Magnetic moments of RbBaVO3 (Cmce)

The starting structure is that of KBaFeO3 (Cmce), with Fe replaced by V, and K replaced by Rb.

Method
VASP relaxed the atoms and the lattice in PBE+U, with PBE PAW potentials (O, V_pv, Rb_sv, Ba_sv_GW), a 520 eV cutoff, Gaussian smearing of 0.05 eV, U = 3.25 eV on V d and 4×4×2 k-points along the computed cell's own vectors. r2SCAN was run once at that geometry, with no U, from the same starting spins. The spins are collinear and spin–orbit coupling is left out, so no moment has an orbital part. An atom's moment is the part within a sphere round it, so the atoms' moments needn't add up to the cell's. In a test, such moments on V to Ni lay typically 0.2 to 0.4 μB from measured ordered moments. In a test, a search of spin orders like the one below ended with antiparallel spins for three in four known antiferromagnets, and with parallel ones for seven in eight ferromagnets.

Computing times, on virtual CPUs of a shared Intel Xeon server
Method | k-points | Work | Runs | Total CPU time
PBE+U (VASP) | 4×4×2 | 1 cell of 24 atoms, relaxed | 7 | 6.7 h
r2SCAN (VASP) | 4×4×2 | 1 cell of 24 atoms, fixed geometry | 1 | 86 min
A total includes any relaxation, mostly from another method's geometry, and further runs for band edges, spin states, other properties or references, whose cells and meshes can differ.

The PBE+U formation energy is against the pure elements, each relaxed by the same method but with no U on V. It includes the fitted corrections of Wang et al. (2021) that the Materials Project uses: −0.687 eV for each O and −1.700 eV for each V. In a test on known compounds, such values lay typically 0.05 eV per atom from measured enthalpies, and over 0.18 in one case of ten. It doesn't show whether the crystal is stable against other compounds.

Results
Net spin moment of the 24-atom cell: PBE+U gives 0.00 μB, r2SCAN gives 0.00 μB
Formation energy: PBE+U gives −2.455 eV/atom
Volume: PBE+U gives 19.49 Å³ per atom

In PBE+U the state given has antiparallel spins that cancel, and a gap at the computed k-points. Its spins started with sizes of 3 μB on V. The crystal was first relaxed from a start with parallel spins, and two other patterns of signs were then tried at that geometry. The lower lay 24 meV per atom of V below the first state, so it was relaxed in its turn and is the one given. The first had parallel spins, with a net moment of 8.00 μB for this cell. An order that wasn't tried may lie lower. The relaxation kept the symmetry of the atoms and their starting spins. Any distortions of under 0.02 Å were then averaged out.

Structure
The crystal is orthorhombic (Cmce). Its 24-atom cell in extended XYZ format, in Å:
24
Lattice="2.999 -5.926 0 2.999 5.926 0 0 0 13.1621" pbc="T T T"
O 1.5 -2.726 3.291
O 1.5 2.726 9.872
O 4.499 2.726 9.872
O 4.499 -2.726 3.291
O 2.999 -5.04 5.036
O 2.999 5.04 8.126
O 2.999 -0.886 11.617
O 2.999 3.819 0.606
O 2.999 -2.107 5.975
O 2.999 2.107 7.187
O 2.999 -3.819 12.556
O 2.999 0.886 1.545
V 2.999 -2.695 11.03
V 2.999 3.231 8.713
V 2.999 2.695 2.132
V 2.999 -3.231 4.449
Rb 2.999 -5.405 1.835
Rb 2.999 5.405 11.327
Rb 2.999 -0.521 8.416
Rb 2.999 0.521 4.746
Ba 2.999 4.215 5.487
Ba 2.999 1.711 12.068
Ba 2.999 -1.711 1.094
Ba 2.999 -4.215 7.675

Spin moments in μB, in the same order of atoms:
PBE+U: 0.00 0.00 0.00 0.00 −0.01 0.01 −0.01 0.00 0.00 0.00 0.00 0.01 1.81 −1.81 −1.81 1.81 0.00 0.00 0.00 0.00 0.00 0.00 0.00 0.00
r2SCAN: 0.00 0.00 0.00 0.00 0.00 0.00 0.00 0.00 0.00 0.00 0.00 0.00 1.70 −1.70 −1.70 1.70 0.00 0.00 0.00 0.00 0.00 0.00 0.00 0.00